Relaxed structures: CdMoF6

In CdMoF6, every Mo atom was replaced by Cr or W. Each began in the structure of CdMoF6, and the atoms and the lattice relaxed within its symmetry.

CdCrF6 (R-3), spin-polarized, relaxed in PBEsol:
{"group": "R-3", "cell": {"a": 5.188, "c": 14.022}, "sites": [["Cd", "3a", 0, 0, 0], ["Cr", "3b", 0, 0, 0.5], ["F", "18f", 0.0128, 0.293, 0.5753]]}

CdWF6 (R-3), relaxed in PBEsol:
{"group": "R-3", "cell": {"a": 5.912, "c": 18.07}, "sites": [["Cd", "3a", 0, 0, 0], ["F", "18f", 0.0395, 0.5305, 0.1071], ["W", "3b", 0, 0, 0.5]]}

CdCrF6 (R-3), held on the lattice of CdMoF6, spin-polarized, relaxed in PBEsol:
{"group": "R-3", "cell": {"a": 5.387, "c": 14.706}, "sites": [["Cd", "3a", 0, 0, 0], ["Cr", "3b", 0, 0, 0.5], ["F", "18f", 0.0308, 0.601, 0.2394]]}

CdCrF6 (R-3), held on the lattice of CdMoF6, spin-polarized, relaxed in r2SCAN:
{"group": "R-3", "cell": {"a": 5.22, "c": 14.995}, "sites": [["Cd", "3a", 0, 0, 0], ["Cr", "3b", 0, 0, 0.5], ["F", "18f", 0.0314, 0.6248, 0.2388]]}
